Crystal record: LiAg2Cu2 (Cmcm)

LiAg2Cu2 was derived from Ag3Cu2 (I4/mmm) by replacing 33.3% of the Ag by Li in an ordered pattern.

The DFT code relaxed the cell in r2SCAN, with the DFT code's soft PAW datasets, plane waves to 500 eV, Gaussian smearing of 0.1 eV. A copy was also relaxed with PBEsol and the machine-learned potential PET-MAD-S 1.6.

Computing times, on virtual CPUs of a shared AMD EPYC server
Method | k-points | One run
r2SCAN | 8×8×8 | 2.7 min on 1 CPU
PBEsol | 8×8×8 | 1.9 min on 1 CPU
r2SCAN+SOC | 8×8×8 | 1.9 min on 4 CPUs
PET-MAD-S 1.6 | n/a | under 1 s on 1 CPU
One run is the wall time to compute the 10-atom cell from scratch, at fixed geometry with those k-points, plus any analysis of its bands, orbitals and charges, which differs between methods.

The density of states is a broadened average over interpolated bands, and can be 20% or more from the value at the Fermi level itself.

Property | Method and value
Formation energy (eV/atom) | r2SCAN gives −0.028, PBEsol gives −0.045, PET-MAD-S 1.6 gives −0.029
Volume per atom (Å³) | r2SCAN gives 14.22, PBEsol gives 13.87, PET-MAD-S 1.6 gives 14.28
Bulk modulus (GPa) | PBEsol gives 101, PET-MAD-S 1.6 gives 82
Density of states within 0.4 eV of E_F (states/eV per atom) | r2SCAN gives 0.26, PBEsol gives 0.27
Shear modulus (GPa) | PBEsol gives 37, PET-MAD-S 1.6 gives 36
Debye temperature from elasticity (K) | PBEsol gives 292, PET-MAD-S 1.6 gives 290

It has no band gap in r2SCAN.

At 0 K, r2SCAN finds no imaginary vibration at the zone centre.

The crystal is orthorhombic (Cmcm). Its primitive cell in fractional coordinates:
a, b, c = 3.839, 3.838, 9.841 Å; α, β, γ = 90°, 101.25°, 90°
Cu 0.7907 0 0.5813
Cu 0.2904 0.5 0.5808
Cu 0.7093 0.5 0.4187
Cu 0.2096 0 0.4192
Ag 0.0002 0 0.0004
Ag 0.4998 0.5 0.9996
Ag 0.1133 0.5 0.2266
Ag 0.3867 0 0.7734
Li 0.6098 0 0.2195
Li 0.8902 0.5 0.7805